Relaxed structures: CsAu

Films of CsAu with (110) faces were cut to different thicknesses. Each has the bulk's composition, and bare surfaces. The in-plane lattice was held at the bulk's, and all atoms relaxed.

The (110) surface of CsAu (Pm-3m), 6.2 Å film, relaxed in PBE:
4
Lattice="4.3717 0 0 0 6.1825 0 0 0 16.0912" pbc="T T F"
Cs 0 3.091 6.496
Au 2.186 0 6.677
Au 2.186 3.091 9.414
Cs 0 0 9.595

The (110) surface of CsAu (Pm-3m), 9.3 Å film, relaxed in PBE:
6
Lattice="4.3717 0 0 0 6.1825 0 0 0 19.1825" pbc="T T F"
Cs 0 3.091 6.533
Au 2.186 0 6.579
Cs 0 0 9.591
Au 2.186 3.091 9.591
Au 2.186 0 12.603
Cs 0 3.091 12.649

The (110) surface of CsAu (Pm-3m), 12.4 Å film, relaxed in PBE:
8
Lattice="4.3717 0 0 0 6.1825 0 0 0 22.2737" pbc="T T F"
Cs 0 3.091 6.513
Au 2.186 0 6.624
Au 2.186 3.091 9.513
Cs 0 0 9.617
Cs 0 3.091 12.657
Au 2.186 0 12.761
Au 2.186 3.091 15.65
Cs 0 0 15.761

The (110) surface of CsAu (Pm-3m), 15.5 Å film, relaxed in PBE:
10
Lattice="4.3717 0 0 0 6.1825 0 0 0 25.3649" pbc="T T F"
Cs 0 3.091 6.522
Au 2.186 0 6.6
Au 2.186 3.091 9.548
Cs 0 0 9.598
Au 2.186 0 12.682
Cs 0 3.091 12.682
Cs 0 0 15.767
Au 2.186 3.091 15.817
Au 2.186 0 18.765
Cs 0 3.091 18.843
